Relaxed structures: SnSi3

In SnSi3, every Sn atom was replaced by C or Pb. Each began in the structure of SnSi3, and the atoms and the lattice relaxed within its symmetry.

SnSi3 (Pmmn), relaxed in r2SCAN (VASP):
{"group": "Pmmn", "origin": 2, "cell": {"a": 4.029, "b": 8.074, "c": 5.747}, "sites": [["Si", "2a", 0.25, 0.25, 0.6627], ["Si", "4e", 0.25, 0.007, 0.8869], ["Sn", "2b", 0.25, 0.75, 0.6126]]}

SnSi3 (Pmmn), relaxed in PBEsol (VASP):
{"group": "Pmmn", "origin": 2, "cell": {"a": 4.021, "b": 8.059, "c": 5.732}, "sites": [["Si", "2a", 0.25, 0.25, 0.6624], ["Si", "4e", 0.25, 0.0067, 0.887], ["Sn", "2b", 0.25, 0.75, 0.6129]]}

SnSi3 (Pmmn), relaxed in SCAN+rVV10 (VASP):
{"group": "Pmmn", "origin": 2, "cell": {"a": 4.015, "b": 8.051, "c": 5.72}, "sites": [["Si", "2a", 0.25, 0.25, 0.6625], ["Si", "4e", 0.25, 0.0074, 0.8873], ["Sn", "2b", 0.25, 0.75, 0.6139]]}

CSi3 (Pmmn), relaxed in r2SCAN (VASP):
{"group": "Pmmn", "origin": 2, "cell": {"a": 3.418, "b": 7.0, "c": 4.948}, "sites": [["C", "2b", 0.25, 0.75, 0.6502], ["Si", "2a", 0.25, 0.25, 0.5597], ["Si", "4e", 0.25, 0.5168, 0.8486]]}

CSi3 (Pmmn), relaxed in PBEsol (VASP):
{"group": "Pmmn", "origin": 2, "cell": {"a": 3.38, "b": 7.016, "c": 4.957}, "sites": [["C", "2b", 0.25, 0.75, 0.6512], ["Si", "2a", 0.25, 0.25, 0.5573], ["Si", "4e", 0.25, 0.5165, 0.8454]]}

CSi3 (Pmmn), relaxed in SCAN+rVV10 (VASP):
{"group": "Pmmn", "origin": 2, "cell": {"a": 3.411, "b": 6.983, "c": 4.937}, "sites": [["C", "2b", 0.25, 0.75, 0.65], ["Si", "2a", 0.25, 0.25, 0.5602], ["Si", "4e", 0.25, 0.5168, 0.8489]]}

PbSi3 (Pmmn), relaxed in r2SCAN (VASP):
{"group": "Pmmn", "origin": 2, "cell": {"a": 4.069, "b": 8.174, "c": 5.849}, "sites": [["Pb", "2b", 0.25, 0.75, 0.6106], ["Si", "2a", 0.25, 0.25, 0.673], ["Si", "4e", 0.25, 0.0094, 0.8906]]}

PbSi3 (Pmmn), relaxed in PBEsol (VASP):
{"group": "Pmmn", "origin": 2, "cell": {"a": 4.058, "b": 8.16, "c": 5.838}, "sites": [["Pb", "2b", 0.25, 0.75, 0.6116], ["Si", "2a", 0.25, 0.25, 0.6728], ["Si", "4e", 0.25, 0.0092, 0.8907]]}

PbSi3 (Pmmn), relaxed in SCAN+rVV10 (VASP):
{"group": "Pmmn", "origin": 2, "cell": {"a": 4.045, "b": 8.116, "c": 5.804}, "sites": [["Pb", "2b", 0.25, 0.75, 0.6116], ["Si", "2a", 0.25, 0.25, 0.6706], ["Si", "4e", 0.25, 0.0093, 0.8905]]}

PbSi3 (Pmmn), held on the lattice of SnSi3, relaxed in r2SCAN (VASP):
{"group": "Pmmn", "origin": 2, "cell": {"a": 4.032, "b": 8.081, "c": 5.738}, "sites": [["Pb", "2b", 0.25, 0.75, 0.6114], ["Si", "2a", 0.25, 0.25, 0.6721], ["Si", "4e", 0.25, 0.0093, 0.8909]]}

PbSi3 (Pmmn), held on the lattice of SnSi3, relaxed in PBEsol (VASP):
{"group": "Pmmn", "origin": 2, "cell": {"a": 4.025, "b": 8.068, "c": 5.72}, "sites": [["Pb", "2b", 0.25, 0.75, 0.6122], ["Si", "2a", 0.25, 0.25, 0.6719], ["Si", "4e", 0.25, 0.0091, 0.891]]}

PbSi3 (Pmmn), held on the lattice of SnSi3, relaxed in SCAN+rVV10 (VASP):
{"group": "Pmmn", "origin": 2, "cell": {"a": 4.018, "b": 8.057, "c": 5.711}, "sites": [["Pb", "2b", 0.25, 0.75, 0.6119], ["Si", "2a", 0.25, 0.25, 0.6704], ["Si", "4e", 0.25, 0.0092, 0.8906]]}
